Monoclinic Ga3AlS6 from first principles

Ga3AlS6 was built from Ga3AlO6 (Cm; itself made from Ga2O3 by substitution) by replacing O by S.

How was it computed?
Structure relaxed by PBE in the program VASP. Also run on that structure: the hybrid HSE06@PBE (GPAW) and r2SCAN (VASP). Relaxed separately: the machine-learned potential SevenNet-0.

Computing times, on virtual CPUs of a shared server
Method | k-points | One run
PBE (VASP) | 7×4×7 | not given
r2SCAN (VASP) | 7×4×7 | not given
HSE06@PBE (GPAW) | 4×2×4 | 4 min on 4 CPUs
SevenNet-0 | n/a | under 1 s on 1 CPU
One run is the wall time to compute the 10-atom cell from scratch, at fixed geometry with those k-points, plus any analysis of its bands, orbitals and charges, which differs between methods.

The formation energy's elemental references include the S8 molecule.

Where are the atoms?
The crystal is monoclinic (Cm). Its primitive cell in POSCAR format:
Ga3AlS6
1.0
0 3.6568 0
-1.6684 0 6.8635
7.8012 -1.8284 0.0985
S Al Ga
6 1 3
Direct
0.4995 0.2865 0.9989
0.4981 0.7798 0.9961
0.1732 0.5602 0.3463
0.8281 0.4338 0.6561
0.8248 0.8854 0.6496
0.1796 0.0963 0.3592
0.3387 0.6732 0.6774
0.6589 0.302 0.3178
0.0861 0.7919 0.1723
0.9132 0.1909 0.8264

Al has 6 S at 2.40 to 2.53 Å.

What does the calculation predict?
Band gap (eV): PBE gives 1.13, HSE06@PBE gives 2.04, r2SCAN gives 1.58
Formation energy (eV/atom): PBE gives −0.682, SevenNet-0 gives −0.700
Volume per atom (Å³): PBE gives 19.64, SevenNet-0 gives 19.59
Bulk modulus (GPa): SevenNet-0 gives 65
Harmonic-mean electron mass (m_e): PBE gives 0.179

In PBE the gap is indirect; the valence edge is mainly S p; the conduction edge is mainly Ga s, S s and S p.

What is known of its stability?
At 0 K, SevenNet-0 finds no imaginary vibration in a supercell of 20 atoms.